Relaxed structures: In7AlAs3Sb5

In In7AlAs3Sb5, one Al atom in 4 was replaced by B or Sn. All runs used one cell of 64 atoms, in which the atoms and the lattice relaxed.

B substituting for Al in In7AlAs3Sb5 (P3m1), 1 in 4, relaxed in r2SCAN:
{"group": "P3m1", "cell": {"a": 8.919, "c": 29.389}, "sites": [["Al", "3d", 0.5047, 0.0095, 0.2508], ["As", "1a", 0, 0, 0.3249], ["As", "1a", 0, 0, 0.5835], ["As", "1c", "2/3", "1/3", 0.2273], ["As", "3d", 0.0011, 0.5005, 0.5822], ["As", "3d", 0.1493, 0.2986, 0.2311], ["As", "3d", 0.5004, 0.0007, 0.3343], ["B", "1a", 0, 0, 0.2523], ["In", "1a", 0, 0, 0.004], ["In", "1a", 0, 0, 0.4936], ["In", "1a", 0, 0, 0.7431], ["In", "1c", "2/3", "1/3", 0.1369], ["In", "1c", "2/3", "1/3", 0.3621], ["In", "1c", "2/3", "1/3", 0.6089], ["In", "1c", "2/3", "1/3", 0.8765], ["In", "3d", 0.0012, 0.5006, 0.0089], ["In", "3d", 0.0027, 0.5014, 0.4916], ["In", "3d", 0.1613, 0.3226, 0.1411], ["In", "3d", 0.1642, 0.3284, 0.3587], ["In", "3d", 0.1671, 0.3342, 0.6102], ["In", "3d", 0.1675, 0.335, 0.8747], ["In", "3d", 0.5006, 0.0011, 0.7426], ["Sb", "1a", 0, 0, 0.0993], ["Sb", "1a", 0, 0, 0.8395], ["Sb", "1c", "2/3", "1/3", 0.4581], ["Sb", "1c", "2/3", "1/3", 0.7061], ["Sb", "1c", "2/3", "1/3", 0.9728], ["Sb", "3d", 0.0059, 0.5029, 0.1048], ["Sb", "3d", 0.165, 0.3301, 0.4557], ["Sb", "3d", 0.1667, 0.3333, 0.7072], ["Sb", "3d", 0.1684, 0.3367, 0.9708], ["Sb", "3d", 0.5009, 0.0019, 0.839]]}

B substituting for Al in In7AlAs3Sb5 (P3m1), 1 in 4, relaxed in PBEsol:
{"group": "P3m1", "cell": {"a": 8.876, "c": 29.199}, "sites": [["Al", "3d", 0.5051, 0.0101, 0.2503], ["As", "1a", 0, 0, 0.3244], ["As", "1a", 0, 0, 0.5839], ["As", "1c", "2/3", "1/3", 0.227], ["As", "3d", 0.0012, 0.5006, 0.5821], ["As", "3d", 0.1467, 0.2935, 0.2317], ["As", "3d", 0.5002, 0.0003, 0.3344], ["B", "1a", 0, 0, 0.2515], ["In", "1a", 0, 0, 0.0032], ["In", "1a", 0, 0, 0.4938], ["In", "1a", 0, 0, 0.7433], ["In", "1c", "2/3", "1/3", 0.1364], ["In", "1c", "2/3", "1/3", 0.3618], ["In", "1c", "2/3", "1/3", 0.6086], ["In", "1c", "2/3", "1/3", 0.8771], ["In", "3d", 0.0015, 0.5007, 0.0094], ["In", "3d", 0.0032, 0.5016, 0.4913], ["In", "3d", 0.1603, 0.3207, 0.1415], ["In", "3d", 0.1638, 0.3276, 0.3584], ["In", "3d", 0.1672, 0.3344, 0.6102], ["In", "3d", 0.1678, 0.3356, 0.8747], ["In", "3d", 0.5007, 0.0015, 0.7426], ["Sb", "1a", 0, 0, 0.0986], ["Sb", "1a", 0, 0, 0.8398], ["Sb", "1c", "2/3", "1/3", 0.458], ["Sb", "1c", "2/3", "1/3", 0.7058], ["Sb", "1c", "2/3", "1/3", 0.9735], ["Sb", "3d", 0.0073, 0.5036, 0.1055], ["Sb", "3d", 0.1647, 0.3294, 0.4554], ["Sb", "3d", 0.1666, 0.3333, 0.7072], ["Sb", "3d", 0.1689, 0.3378, 0.9708], ["Sb", "3d", 0.5013, 0.0026, 0.839]]}

Sn substituting for Al in In7AlAs3Sb5 (P3m1), 1 in 4, spin-polarized, relaxed in r2SCAN:
{"group": "P3m1", "cell": {"a": 8.989, "c": 29.432}, "sites": [["Al", "3d", 0.0024, 0.5012, 0.2508], ["As", "1a", 0, 0, 0.337], ["As", "1a", 0, 0, 0.5838], ["As", "1c", "2/3", "1/3", 0.2283], ["As", "3d", 0.1785, 0.3571, 0.2267], ["As", "3d", 0.5, 0.0001, 0.5841], ["As", "3d", 0.5005, 0.0011, 0.3346], ["In", "1a", 0, 0, 0.0077], ["In", "1a", 0, 0, 0.4936], ["In", "1a", 0, 0, 0.7426], ["In", "1c", "2/3", "1/3", 0.1379], ["In", "1c", "2/3", "1/3", 0.3625], ["In", "1c", "2/3", "1/3", 0.6112], ["In", "1c", "2/3", "1/3", 0.8736], ["In", "3d", 0.0001, 0.5001, 0.4939], ["In", "3d", 0.0003, 0.5002, 0.7429], ["In", "3d", 0.1662, 0.3324, 0.8744], ["In", "3d", 0.1666, 0.3333, 0.611], ["In", "3d", 0.1679, 0.3359, 0.3621], ["In", "3d", 0.1694, 0.3388, 0.1362], ["In", "3d", 0.5002, 0.0003, 0.0047], ["Sb", "1a", 0, 0, 0.1043], ["Sb", "1a", 0, 0, 0.8389], ["Sb", "1c", "2/3", "1/3", 0.4589], ["Sb", "1c", "2/3", "1/3", 0.7081], ["Sb", "1c", "2/3", "1/3", 0.9696], ["Sb", "3d", 0.0008, 0.5004, 0.8393], ["Sb", "3d", 0.1656, 0.3313, 0.9707], ["Sb", "3d", 0.1667, 0.3335, 0.7078], ["Sb", "3d", 0.1668, 0.3337, 0.4586], ["Sb", "3d", 0.5013, 0.0026, 0.1007], ["Sn", "1a", 0, 0, 0.2459]]}

Sn substituting for Al in In7AlAs3Sb5 (P3m1), 1 in 4, spin-polarized, relaxed in PBEsol:
{"group": "P3m1", "cell": {"a": 8.948, "c": 29.239}, "sites": [["Al", "3d", 0.0016, 0.5008, 0.2504], ["As", "1a", 0, 0, 0.3368], ["As", "1a", 0, 0, 0.5838], ["As", "1c", "2/3", "1/3", 0.2289], ["As", "3d", 0.1783, 0.3566, 0.2271], ["As", "3d", 0.5, 0.0001, 0.5842], ["As", "3d", 0.5006, 0.0012, 0.3347], ["In", "1a", 0, 0, 0.0083], ["In", "1a", 0, 0, 0.4933], ["In", "1a", 0, 0, 0.7425], ["In", "1c", "2/3", "1/3", 0.1383], ["In", "1c", "2/3", "1/3", 0.3624], ["In", "1c", "2/3", "1/3", 0.611], ["In", "1c", "2/3", "1/3", 0.8736], ["In", "3d", 0.0003, 0.5001, 0.4937], ["In", "3d", 0.0003, 0.5002, 0.7429], ["In", "3d", 0.1661, 0.3321, 0.8746], ["In", "3d", 0.1666, 0.3333, 0.6108], ["In", "3d", 0.1678, 0.3356, 0.3616], ["In", "3d", 0.1696, 0.3393, 0.1365], ["In", "3d", 0.5002, 0.0003, 0.0048], ["Sb", "1a", 0, 0, 0.1049], ["Sb", "1a", 0, 0, 0.8388], ["Sb", "1c", "2/3", "1/3", 0.4589], ["Sb", "1c", "2/3", "1/3", 0.7081], ["Sb", "1c", "2/3", "1/3", 0.9697], ["Sb", "3d", 0.0011, 0.5005, 0.8393], ["Sb", "3d", 0.1654, 0.3308, 0.9708], ["Sb", "3d", 0.1668, 0.3335, 0.7077], ["Sb", "3d", 0.1668, 0.3336, 0.4584], ["Sb", "3d", 0.5014, 0.0029, 0.1009], ["Sn", "1a", 0, 0, 0.2452]]}
